Hf6Ge2N (P-31m)

This crystal was derived from Zr6C2N (P-31m) by replacing C by Ge, then replacing Zr by Hf.

r2SCAN: meta-GGA DFT (our DFT code), gave the structure
HSE06: hybrid DFT (our DFT code), relaxed for itself
PBEsol: plane-wave DFT (our DFT code), relaxed for itself
PET-MAD-S 1.6: machine-learned potential, relaxed for itself

Computing times, on virtual CPUs of a shared AMD EPYC server
Method | k-points | One run
r2SCAN (our DFT code) | 6×6×6 | 73 s on 1 CPU
r2SCAN (VASP) | 6×6×6 | not given
PBEsol (our DFT code) | 6×6×6 | 45 s on 1 CPU
r2SCAN+rVV10 (VASP) | 6×6×6 | not given
HLE17 (VASP) | 6×6×6 | not given
HSE06 (our DFT code) | 6×6×6 | 59 s on 8 CPUs
PET-MAD-S 1.6 | n/a | under 1 s on 1 CPU
One run is the wall time to compute the 9-atom cell from scratch, at fixed geometry with those k-points, plus any analysis of its bands, orbitals and charges, which differs between methods.

HSE06 tends to make a metal's bands too wide and its moments too large, so a GGA is often nearer to measurement. The density of states is a broadened average over interpolated bands, and can be 20% or more from the value at the Fermi level itself.

The crystal is trigonal (P-31m). Its primitive cell in fractional coordinates:
a, b, c = 6.151, 6.151, 5.385 Å; α, β, γ = 90°, 90°, 120°
Ge 0.3333 0.6667 0
Ge 0.6667 0.3333 0
N 0 0 0
Hf 0.2981 0 0.2692
Hf 0.7019 0 0.7308
Hf 0 0.2981 0.2692
Hf 0 0.7019 0.7308
Hf 0.7019 0.7019 0.2692
Hf 0.2981 0.2981 0.7308

Method | Formation energy (eV/atom) | Volume per atom (Å³) | Bulk modulus (GPa) | Density of states within 0.4 eV of E_F (states/eV per atom)
r2SCAN | −0.495 | 19.61 | n/a | 0.65
HSE06 | −0.463 | 19.75 | n/a | 0.54
PBEsol | −0.469 | 19.13 | n/a | 0.73
PET-MAD-S 1.6 | −0.504 | 19.57 | 117 | n/a

It has no band gap in r2SCAN, and the states at the Fermi level are mainly Hf d. It has none in HSE06 either.

At 0 K, PBEsol finds no imaginary vibration at the zone centre.